Fe6Cu3PdMn2 (P4/mmm)

Fe6Cu3PdMn2 was modelled from Fe6Pt3PdNi2 (P4/mmm; itself made from NiFe by substitution) by replacing Pt by Cu, then replacing Ni by Mn.

Method
Our DFT code relaxed the cell in PBEsol, with our DFT code's soft PAW datasets, plane waves to 420 eV, Gaussian smearing of 0.1 eV. That geometry also served for r2SCAN (Quantum ESPRESSO). A copy was also relaxed with the machine-learned potential PET-OMat-S.

Computing times, on virtual CPUs of a shared Intel Xeon server
Method | k-points | One run
PBEsol (our DFT code) | 13×13×2 | 2.2 min on 4 CPUs
r2SCAN (Quantum ESPRESSO) | 13×13×2 | not given
PET-OMat-S | n/a | under 1 s on 1 CPU
PBEsol+DMFT (w2dynamics) | 14×14×2 | not given
One run is the wall time to compute the 12-atom cell from scratch, at fixed geometry with those k-points, plus any analysis of its bands, orbitals and charges, which differs between methods. DMFT's k-points and times are for primitive cells, which can have fewer atoms, and one run covers its bands and all the iterations of its loop.

The formation energy's elemental references include antiferromagnetic fcc Mn. The density of states is a broadened average over interpolated bands, and can be 20% or more from the value at the Fermi level itself. The spins were started parallel, and another order may lie lower.

Properties
Property | Method and value
Formation energy (eV/atom) | PET-OMat-S gives 0.100
Spin moment per atom (μB) | r2SCAN gives 2.04
Volume per atom (Å³) | PET-OMat-S gives 11.90
Bulk modulus (GPa) | PET-OMat-S gives 146
Density of states within 0.4 eV of E_F (states/eV per atom) | r2SCAN gives 0.50

The hybrid HSE06 in our DFT code has no result, as its electronic state failed the program's own checks. Dynamical mean-field theory (PBEsol+DMFT in w2dynamics; U = 6.6 eV and J = 0.82 eV on Fe d; U = 6 eV and J = 0.76 eV on Mn d; U = 5.1 eV and J = 0.7 eV on Pd d) describes the paramagnet at 600 K. Such results depend on U and J. The paramagnet is a bad metal, in which d electrons of Fe scatter too strongly to form quasiparticles, so it has no mass enhancement. It has unscreened d moments of up to 2.4 μB.

Stability
At 0 K, PET-OMat-S finds no imaginary vibration at the zone centre. In PBEsol it is unstable against its elements.

Structure
data_Fe6Cu3PdMn2
_symmetry_space_group_name_H-M 'P4/mmm'
_symmetry_Int_Tables_number 123
_cell_length_a 2.521
_cell_length_b 2.521
_cell_length_c 21.366
_cell_angle_alpha 90
_cell_angle_beta 90
_cell_angle_gamma 90
loop_
_atom_site_label
_atom_site_fract_x
_atom_site_fract_y
_atom_site_fract_z
Fe1 0 0 0.2604
Fe2 0 0 0.0917
Fe3 0 0 0.4158
Mn1 0.5 0.5 0.3385
Pd1 0.5 0.5 0
Cu1 0.5 0.5 0.1758
Cu2 0.5 0.5 0.5